Relaxed structures: Si3N4

The amount of C in Si3N4 was varied, by putting it in place of one N atom in cells of 56 and 14 atoms. In each cell the atoms and the lattice relaxed.

C substituting for N in Si3N4 (Fd-3m), 3.12% C, spin-polarized, relaxed in r2SCAN:
{"group": "R3m", "cell": {"a": 10.94, "c": 13.455}, "sites": [["C", "3a", 0, 0, 0.1301], ["N", "3a", 0, 0, 0.6176], ["N", "9b", 0.0003, 0.5002, 0.1321], ["N", "9b", 0.0005, 0.5003, 0.6177], ["N", "9b", 0.0788, 0.1575, 0.2914], ["N", "9b", 0.0884, 0.1768, 0.7938], ["N", "9b", 0.1569, 0.0784, 0.4615], ["N", "9b", 0.1779, 0.0889, 0.9537], ["N", "18c", 0.0099, 0.255, 0.6225], ["N", "18c", 0.0876, 0.4111, 0.794], ["Si", "3a", 0, 0, 0.3761], ["Si", "3a", 0, 0, 0.7496], ["Si", "3a", 0, 0, 0.996], ["Si", "9b", 0.0001, 0.5001, 0.7501], ["Si", "9b", 0.0833, 0.1667, 0.5418], ["Si", "9b", 0.1669, 0.3338, 0.3337], ["Si", "9b", 0.167, 0.3339, 0.708], ["Si", "9b", 0.1671, 0.0835, 0.2107], ["Si", "18c", 0.0836, 0.4166, 0.5414]]}

C substituting for N in Si3N4 (Fd-3m), 12.5% C, relaxed in r2SCAN:
14
Lattice="0.0499 3.9201 3.9201 3.9201 0.0499 3.9201 3.9201 3.9201 0.0499" pbc="T T T"
Si 0.023 0.023 0.023
Si 1.974 1.974 1.974
N 3.016 3.016 3.016
Si 4.894 2.953 2.953
Si 2.953 4.894 2.953
N 4.861 4.861 3.039
Si 2.953 2.953 4.894
N 4.861 3.039 4.861
N 3.039 4.861 4.861
Si 4.929 4.929 4.929
N 6.817 5.005 5.005
N 5.005 6.817 5.005
N 5.005 5.005 6.817
C 6.872 6.872 6.872

C substituting for N in Si3N4 (Fd-3m), 12.5% C, relaxed in PBEsol:
14
Lattice="0.0513 3.9262 3.9262 3.9262 0.0513 3.9262 3.9262 3.9262 0.0513" pbc="T T T"
Si 0.023 0.023 0.023
Si 1.977 1.977 1.977
N 3.021 3.021 3.021
Si 4.903 2.959 2.959
Si 2.959 4.903 2.959
N 4.868 4.868 3.045
Si 2.959 2.959 4.903
N 4.868 3.045 4.868
N 3.045 4.868 4.868
Si 4.938 4.938 4.938
N 6.828 5.014 5.014
N 5.014 6.828 5.014
N 5.014 5.014 6.828
C 6.884 6.884 6.884
